Relaxed structures: LaNi4B

In LaNi4B, one B atom in 6 was replaced by Al or P. All runs used one cell of 36 atoms, in which the atoms and the lattice relaxed.

LaNi4B (P-31m), relaxed in r2SCAN (our DFT code):
{"group": "P-31m", "cell": {"a": 5.074, "c": 6.932}, "sites": [["B", "2d", "1/3", "2/3", 0.5], ["La", "1a", 0, 0, 0], ["La", "1b", 0, 0, 0.5], ["Ni", "2c", "1/3", "2/3", 0], ["Ni", "6k", 0, 0.4999, 0.7054]]}

LaNi4B (P-31m), relaxed in PBEsol (our DFT code):
{"group": "P-31m", "cell": {"a": 5.029, "c": 6.912}, "sites": [["B", "2d", "1/3", "2/3", 0.5], ["La", "1a", 0, 0, 0], ["La", "1b", 0, 0, 0.5], ["Ni", "2c", "1/3", "2/3", 0], ["Ni", "6k", 0, 0.4999, 0.7068]]}

LaNi4B (started in P-31m), relaxed in BEEF-vdW (VASP):
{"group": "P6/mmm", "cell": {"a": 5.133, "c": 7.052}, "sites": [["B", "2d", "1/3", "2/3", 0.5], ["La", "1a", 0, 0, 0], ["La", "1b", 0, 0, 0.5], ["Ni", "2c", "1/3", "2/3", 0], ["Ni", "6i", 0, 0.5, 0.2952]]}

LaNi4B (P-31m), relaxed in r2SCAN+SOC (our DFT code):
{"group": "P-31m", "cell": {"a": 5.073, "c": 6.933}, "sites": [["B", "2d", "1/3", "2/3", 0.5], ["La", "1a", 0, 0, 0], ["La", "1b", 0, 0, 0.5], ["Ni", "2c", "1/3", "2/3", 0], ["Ni", "6k", 0, 0.4999, 0.7054]]}

LaNi4B (P-31m), relaxed in HSE06 (our DFT code):
{"group": "P-31m", "cell": {"a": 5.064, "c": 6.969}, "sites": [["B", "2d", "1/3", "2/3", 0.5], ["La", "1a", 0, 0, 0], ["La", "1b", 0, 0, 0.5], ["Ni", "2c", "1/3", "2/3", 0], ["Ni", "6k", 0, 0.4998, 0.702]]}

Al substituting for B in LaNi4B (P-31m), 1 in 6, relaxed in r2SCAN (our DFT code):
{"group": "R32", "cell": {"a": 8.811, "c": 21.196}, "sites": [["Al", "3b", 0, 0, 0.5], ["B", "6c", 0, 0, 0.1677], ["B", "9e", 0, 0.6832, 0.5], ["La", "9d", 0, 0.3361, 0], ["La", "9e", 0, 0.3417, 0.5], ["Ni", "3a", 0, 0, 0], ["Ni", "6c", 0, 0, 0.3291], ["Ni", "9d", 0, 0.6851, 0], ["Ni", "18f", 0.0009, 0.826, 0.5794], ["Ni", "18f", 0.0023, 0.8325, 0.2339], ["Ni", "18f", 0.0035, 0.8351, 0.1]]}

Al substituting for B in LaNi4B (P-31m), 1 in 6, relaxed in PBEsol (our DFT code):
{"group": "R32", "cell": {"a": 8.734, "c": 21.14}, "sites": [["Al", "3b", 0, 0, 0.5], ["B", "6c", 0, 0, 0.1678], ["B", "9e", 0, 0.6837, 0.5], ["La", "9d", 0, 0.3364, 0], ["La", "9e", 0, 0.3419, 0.5], ["Ni", "3a", 0, 0, 0], ["Ni", "6c", 0, 0, 0.3291], ["Ni", "9d", 0, 0.6856, 0], ["Ni", "18f", 0.001, 0.8266, 0.5798], ["Ni", "18f", 0.0021, 0.8323, 0.2343], ["Ni", "18f", 0.0035, 0.8351, 0.0996]]}

Al substituting for B in LaNi4B (P-31m), 1 in 6, relaxed in BEEF-vdW (VASP):
{"group": "R32", "cell": {"a": 8.918, "c": 21.55}, "sites": [["Al", "3b", 0, 0, 0.5], ["B", "6c", 0, 0, 0.1676], ["B", "9e", 0, 0.6824, 0.5], ["La", "9d", 0, 0.3364, 0], ["La", "9e", 0, 0.3411, 0.5], ["Ni", "3a", 0, 0, 0], ["Ni", "6c", 0, 0, 0.3293], ["Ni", "9d", 0, 0.6839, 0], ["Ni", "18f", 0.0008, 0.8258, 0.5788], ["Ni", "18f", 0.002, 0.8326, 0.2336], ["Ni", "18f", 0.0032, 0.835, 0.1002]]}

Al substituting for B in LaNi4B (P-31m), 1 in 6, relaxed in r2SCAN+SOC (our DFT code):
{"group": "R32", "cell": {"a": 8.81, "c": 21.198}, "sites": [["Al", "3b", 0, 0, 0.5], ["B", "6c", 0, 0, 0.1677], ["B", "9e", 0, 0.6832, 0.5], ["La", "9d", 0, 0.3361, 0], ["La", "9e", 0, 0.3416, 0.5], ["Ni", "3a", 0, 0, 0], ["Ni", "6c", 0, 0, 0.3291], ["Ni", "9d", 0, 0.685, 0], ["Ni", "18f", 0.0009, 0.826, 0.5794], ["Ni", "18f", 0.0023, 0.8325, 0.2339], ["Ni", "18f", 0.0035, 0.8351, 0.1]]}

Al substituting for B in LaNi4B (P-31m), 1 in 6, relaxed in HSE06 (our DFT code):
{"group": "R32", "cell": {"a": 8.807, "c": 21.255}, "sites": [["Al", "3b", 0, 0, 0.5], ["B", "6c", 0, 0, 0.1675], ["B", "9e", 0, 0.6808, 0.5], ["La", "9d", 0, 0.3358, 0], ["La", "9e", 0, 0.3417, 0.5], ["Ni", "3a", 0, 0, 0], ["Ni", "6c", 0, 0, 0.3292], ["Ni", "9d", 0, 0.6828, 0], ["Ni", "18f", 0.0008, 0.8258, 0.5778], ["Ni", "18f", 0.0022, 0.8328, 0.2326], ["Ni", "18f", 0.0034, 0.8351, 0.101]]}

P substituting for B in LaNi4B (P-31m), 1 in 6, relaxed in r2SCAN (our DFT code):
{"group": "R32", "cell": {"a": 8.846, "c": 20.939}, "sites": [["B", "6c", 0, 0, 0.1672], ["B", "9e", 0, 0.6649, 0.5], ["La", "9d", 0, 0.3339, 0], ["La", "9e", 0, 0.3373, 0.5], ["Ni", "3a", 0, 0, 0], ["Ni", "6c", 0, 0, 0.3321], ["Ni", "9d", 0, 0.6715, 0], ["Ni", "18f", 0.0005, 0.8248, 0.5728], ["Ni", "18f", 0.0008, 0.835, 0.9015], ["Ni", "18f", 0.0012, 0.8342, 0.7649], ["P", "3b", 0, 0, 0.5]]}

P substituting for B in LaNi4B (P-31m), 1 in 6, relaxed in PBEsol (our DFT code):
{"group": "R32", "cell": {"a": 8.755, "c": 20.921}, "sites": [["B", "6c", 0, 0, 0.1672], ["B", "9e", 0, 0.6665, 0.5], ["La", "9d", 0, 0.3341, 0], ["La", "9e", 0, 0.3377, 0.5], ["Ni", "3a", 0, 0, 0], ["Ni", "6c", 0, 0, 0.3318], ["Ni", "9d", 0, 0.6719, 0], ["Ni", "18f", 0.0003, 0.8346, 0.9019], ["Ni", "18f", 0.0005, 0.8259, 0.5736], ["Ni", "18f", 0.0008, 0.8338, 0.7645], ["P", "3b", 0, 0, 0.5]]}

P substituting for B in LaNi4B (P-31m), 1 in 6, relaxed in BEEF-vdW (VASP):
{"group": "R32", "cell": {"a": 8.947, "c": 21.303}, "sites": [["B", "6c", 0, 0, 0.1671], ["B", "9e", 0, 0.6648, 0.5], ["La", "9d", 0, 0.3342, 0], ["La", "9e", 0, 0.3363, 0.5], ["Ni", "3a", 0, 0, 0], ["Ni", "6c", 0, 0, 0.3321], ["Ni", "9d", 0, 0.6713, 0], ["Ni", "18f", 0.0005, 0.8246, 0.5726], ["Ni", "18f", 0.0011, 0.8353, 0.9012], ["Ni", "18f", 0.0015, 0.8345, 0.7652], ["P", "3b", 0, 0, 0.5]]}

P substituting for B in LaNi4B (P-31m), 1 in 6, relaxed in r2SCAN+SOC (our DFT code):
{"group": "R32", "cell": {"a": 8.843, "c": 20.948}, "sites": [["B", "6c", 0, 0, 0.1672], ["B", "9e", 0, 0.6649, 0.5], ["La", "9d", 0, 0.3339, 0], ["La", "9e", 0, 0.3373, 0.5], ["Ni", "3a", 0, 0, 0], ["Ni", "6c", 0, 0, 0.3321], ["Ni", "9d", 0, 0.6713, 0], ["Ni", "18f", 0.0005, 0.8248, 0.5728], ["Ni", "18f", 0.0009, 0.8351, 0.9015], ["Ni", "18f", 0.0013, 0.8343, 0.7649], ["P", "3b", 0, 0, 0.5]]}

P substituting for B in LaNi4B (P-31m), 1 in 6, relaxed in HSE06 (our DFT code):
{"group": "R32", "cell": {"a": 8.851, "c": 20.973}, "sites": [["B", "6c", 0, 0, 0.1673], ["B", "9e", 0, 0.6636, 0.5], ["La", "9d", 0, 0.3336, 0], ["La", "9e", 0, 0.3359, 0.5], ["Ni", "3a", 0, 0, 0], ["Ni", "6c", 0, 0, 0.3331], ["Ni", "9d", 0, 0.67, 0], ["Ni", "18f", 0.0007, 0.8234, 0.5708], ["Ni", "18f", 0.003, 0.8369, 0.9003], ["Ni", "18f", 0.0034, 0.8361, 0.7658], ["P", "3b", 0, 0, 0.5]]}
